Relaxed structures: WCr2Si6

Films of WCr2Si6 with (001) faces were cut to different thicknesses. Each has the bulk's composition, and bare surfaces. Indices refer to the conventional cell of the ordered crystal (C222). On the hexagonal axes of the simpler crystal in which Cr and W aren't told apart, (001) is of the type {0001}. The in-plane lattice was held at the bulk's, and all atoms relaxed.

The (001) surface of WCr2Si6 (C222), 6.4 Å film, relaxed in PBEsol (GPAW) (doubtful):
9
Lattice="4.4591 0.0002 0 -2.2088 3.8736 0 0 0 17.3536" pbc="T T F"
Si 0.014 1.316 6.438
Si 2.236 2.558 6.438
Cr 2.23 0 6.728
Si 3.383 0.625 8.677
W 1.125 1.937 8.677
Si -1.133 3.249 8.677
Cr -1.104 1.937 10.626
Si 1.136 0.664 10.916
Si 1.114 3.21 10.916

The (001) surface of WCr2Si6 (C222), 12.8 Å film, relaxed in PBEsol (GPAW) (doubtful):
18
Lattice="4.4591 0.0002 0 -2.2088 3.8736 0 0 0 23.759" pbc="T T F"
Si 0.034 1.314 6.44
Si 2.216 2.56 6.44
Cr 2.23 0 6.725
Si 3.378 0.655 8.664
W 1.125 1.937 8.707
Si -1.128 3.219 8.664
Si 1.115 0.609 10.849
Cr -1.104 1.937 10.833
Si 1.135 3.265 10.849
Cr 2.23 0 12.926
Si -0.024 1.27 12.91
Si 2.274 2.604 12.91
Si 3.355 0.615 15.095
W 1.125 1.937 15.052
Si -1.105 3.259 15.095
Cr -1.104 1.937 17.034
Si 1.124 0.68 17.319
Si 1.126 3.193 17.319

The (001) surface of WCr2Si6 (C222), 19.2 Å film, relaxed in PBEsol (GPAW) (doubtful):
27
Lattice="4.4591 0.0002 0 -2.2088 3.8736 0 0 0 30.1644" pbc="T T F"
Si 0.03 1.31 6.436
Si 2.221 2.564 6.436
Cr 2.23 0 6.734
Si 3.382 0.659 8.663
W 1.125 1.937 8.699
Si -1.132 3.215 8.663
Si 1.119 0.609 10.845
Cr -1.104 1.937 10.836
Si 1.131 3.265 10.845
Cr 2.23 0 12.942
Si -0.016 1.27 12.903
Si 2.266 2.604 12.903
Si 3.35 0.644 15.082
W 1.125 1.937 15.082
Si -1.1 3.229 15.082
Cr -1.104 1.937 17.222
Si 1.111 0.615 17.261
Si 1.139 3.259 17.261
Cr 2.23 0 19.328
Si -0.026 1.274 19.32
Si 2.276 2.6 19.32
Si 3.353 0.609 21.501
W 1.125 1.937 21.466
Si -1.103 3.264 21.501
Cr -1.104 1.937 23.43
Si 1.123 0.675 23.728
Si 1.127 3.199 23.728
